Relaxed structures: SiO2

A uniaxial stress strained SiO2 along [1-100]. Positive strain is tensile. The atoms and the rest of the lattice relaxed, so that the only stress is the imposed one.

SiO2 (P6222), -1.2% uniaxial strain along [1-100], relaxed in PBEsol (VASP):
{"group": "C222", "cell": {"a": 5.094, "b": 8.704, "c": 5.601}, "sites": [["O", "4g", 0, 0.2078, 0], ["O", "8l", 0.1886, 0.3967, 0.6672], ["Si", "2c", 0, 0.5, 0.5], ["Si", "4k", 0.25, 0.25, 0.8346]]}

SiO2 (P6222), -2.4% uniaxial strain along [1-100], relaxed in PBEsol (VASP):
{"group": "C222", "cell": {"a": 5.102, "b": 8.598, "c": 5.635}, "sites": [["O", "4g", 0, 0.2077, 0], ["O", "8l", 0.1893, 0.3975, 0.6678], ["Si", "2c", 0, 0.5, 0.5], ["Si", "4k", 0.25, 0.25, 0.8358]]}

SiO2 (P6222), -3.6% uniaxial strain along [1-100], relaxed in PBEsol (VASP):
{"group": "C222", "cell": {"a": 5.111, "b": 8.492, "c": 5.668}, "sites": [["O", "4g", 0, 0.2077, 0], ["O", "8l", 0.1901, 0.3984, 0.6684], ["Si", "2c", 0, 0.5, 0.5], ["Si", "4k", 0.25, 0.25, 0.837]]}

SiO2 (P6222), -3.6% uniaxial strain along [1-100], other dimensions held, relaxed in PBEsol (VASP):
{"group": "C222", "cell": {"a": 5.086, "b": 8.492, "c": 5.566}, "sites": [["O", "4g", 0, 0.2055, 0], ["O", "8l", 0.1927, 0.3992, 0.6684], ["Si", "2c", 0, 0.5, 0.5], ["Si", "4k", 0.25, 0.25, 0.8368]]}
